Relaxed structures: MgPb4SSe4

Hydrostatic pressure was applied to MgPb4SSe4. The atoms and the lattice relaxed at each pressure.

MgPb4SSe4 (I4/m), unstable to distortion according to a learned potential, relaxed in BEEF-vdW (VASP):
{"group": "I4/m", "cell": {"a": 9.603, "c": 6.189}, "sites": [["Mg", "2b", 0, 0, 0.5], ["Pb", "8h", 0.0972, 0.7092, 0], ["S", "2a", 0, 0, 0], ["Se", "8h", 0.0927, 0.7267, 0.5]]}

MgPb4SSe4 (I4/m), at 1.5 GPa, relaxed in HSE06 (VASP):
{"group": "I4/m", "cell": {"a": 9.367, "c": 6.033}, "sites": [["Mg", "2b", 0, 0, 0.5], ["Pb", "8h", 0.0965, 0.7083, 0], ["S", "2a", 0, 0, 0], ["Se", "8h", 0.0935, 0.7254, 0.5]]}

MgPb4SSe4 (I4/m), at 1.5 GPa, relaxed in PBEsol (GPAW):
{"group": "I4/m", "cell": {"a": 9.28, "c": 5.961}, "sites": [["Mg", "2b", 0, 0, 0.5], ["Pb", "8h", 0.0947, 0.7073, 0], ["S", "2a", 0, 0, 0], ["Se", "8h", 0.0928, 0.723, 0.5]]}

MgPb4SSe4 (I4/m), at 1.5 GPa, relaxed in r2SCAN (VASP):
{"group": "I4/m", "cell": {"a": 9.385, "c": 6.038}, "sites": [["Mg", "2b", 0, 0, 0.5], ["Pb", "8h", 0.0958, 0.7077, 0], ["S", "2a", 0, 0, 0], ["Se", "8h", 0.0933, 0.7257, 0.5]]}

MgPb4SSe4 (I4/m), at 1.5 GPa, relaxed in BEEF-vdW (VASP):
{"group": "I4/m", "cell": {"a": 9.505, "c": 6.122}, "sites": [["Mg", "2b", 0, 0, 0.5], ["Pb", "8h", 0.0952, 0.7081, 0], ["S", "2a", 0, 0, 0], ["Se", "8h", 0.0927, 0.7264, 0.5]]}

MgPb4SSe4 (I4/m), at 3 GPa, relaxed in HSE06 (VASP):
{"group": "I4/m", "cell": {"a": 9.292, "c": 5.982}, "sites": [["Mg", "2b", 0, 0, 0.5], ["Pb", "8h", 0.0951, 0.7074, 0], ["S", "2a", 0, 0, 0], ["Se", "8h", 0.0935, 0.7252, 0.5]]}

MgPb4SSe4 (I4/m), at 3 GPa, relaxed in PBEsol (GPAW):
{"group": "I4/m", "cell": {"a": 9.211, "c": 5.915}, "sites": [["Mg", "2b", 0, 0, 0.5], ["Pb", "8h", 0.0937, 0.7066, 0], ["S", "2a", 0, 0, 0], ["Se", "8h", 0.0929, 0.7231, 0.5]]}

MgPb4SSe4 (I4/m), at 3 GPa, relaxed in r2SCAN (VASP):
{"group": "I4/m", "cell": {"a": 9.311, "c": 5.989}, "sites": [["Mg", "2b", 0, 0, 0.5], ["Pb", "8h", 0.0945, 0.707, 0], ["S", "2a", 0, 0, 0], ["Se", "8h", 0.0934, 0.7256, 0.5]]}

MgPb4SSe4 (I4/m), at 3 GPa, relaxed in BEEF-vdW (VASP):
{"group": "I4/m", "cell": {"a": 9.422, "c": 6.065}, "sites": [["Mg", "2b", 0, 0, 0.5], ["Pb", "8h", 0.0938, 0.7072, 0], ["S", "2a", 0, 0, 0], ["Se", "8h", 0.0929, 0.7263, 0.5]]}

MgPb4SSe4 (I4/m), at 6 GPa, relaxed in HSE06 (VASP):
{"group": "I4/m", "cell": {"a": 9.165, "c": 5.895}, "sites": [["Mg", "2b", 0, 0, 0.5], ["Pb", "8h", 0.093, 0.7062, 0], ["S", "2a", 0, 0, 0], ["Se", "8h", 0.0938, 0.7253, 0.5]]}

MgPb4SSe4 (I4/m), at 6 GPa, relaxed in PBEsol (GPAW):
{"group": "I4/m", "cell": {"a": 9.09, "c": 5.833}, "sites": [["Mg", "2b", 0, 0, 0.5], ["Pb", "8h", 0.0922, 0.7056, 0], ["S", "2a", 0, 0, 0], ["Se", "8h", 0.0933, 0.7235, 0.5]]}

MgPb4SSe4 (I4/m), at 6 GPa, relaxed in r2SCAN (VASP):
{"group": "I4/m", "cell": {"a": 9.185, "c": 5.902}, "sites": [["Mg", "2b", 0, 0, 0.5], ["Pb", "8h", 0.0925, 0.7057, 0], ["S", "2a", 0, 0, 0], ["Se", "8h", 0.0937, 0.7258, 0.5]]}

MgPb4SSe4 (I4/m), at 6 GPa, relaxed in BEEF-vdW (VASP):
{"group": "I4/m", "cell": {"a": 9.28, "c": 5.967}, "sites": [["Mg", "2b", 0, 0, 0.5], ["Pb", "8h", 0.0916, 0.7058, 0], ["S", "2a", 0, 0, 0], ["Se", "8h", 0.0933, 0.7265, 0.5]]}
